RuNb2WC4 (Pmm2)

This crystal was modelled from TaNb2WN4 (Pmm2; itself made from WN by substitution) by replacing N by C, then replacing Ta by Ru.

How was it computed?
Structure relaxed by PBEsol in the program VASP. Relaxed separately: the machine-learned potential MACE-MPA-0.

Computing times, on virtual CPUs of a shared server
Method | k-points | One run
PBEsol (VASP) | 12×12×3 | 3.2 min on 1 CPU
SCAN (VASP) | 12×12×3 | 4.5 min on 2 CPUs
MACE-MPA-0 | n/a | under 1 s on 1 CPU
One run is the wall time to compute the 8-atom cell from scratch, at fixed geometry with those k-points, plus any analysis of its bands, orbitals and charges, which differs between methods.

The density of states is a broadened average over interpolated bands, and can be 20% or more from the value at the Fermi level itself. The formation energy's elemental references include diamond-cubic C.

What does the calculation predict?
Formation energy (eV/atom): PBEsol gives −0.098, MACE-MPA-0 gives 0.006
Volume per atom (Å³): PBEsol gives 10.58, MACE-MPA-0 gives 10.74
Bulk modulus (GPa): MACE-MPA-0 gives 315
Density of states at E_F (states/eV per atom): PBEsol gives 0.41

It has no band gap in PBEsol, and the states at the Fermi level are mainly Nb d and Ru d.

What is known of its stability?
At 0 K, MACE-MPA-0 finds a vibration that is very soft or unstable.

Where are the atoms?
{"space_group": "Pmm2 (No. 25)", "abc_angstrom": [2.828, 2.929, 10.212], "angles": [90, 90, 90], "sites": [["C", "1b", 0, 0.5, 0.0815], ["C", "1a", 0, 0, 0.3462], ["C", "1b", 0, 0.5, 0.58], ["C", "1a", 0, 0, 0.8256], ["Nb", "1c", 0.5, 0, 0.9947], ["Nb", "1d", 0.5, 0.5, 0.2542], ["Ru", "1d", 0.5, 0.5, 0.745], ["W", "1c", 0.5, 0, 0.5062]]}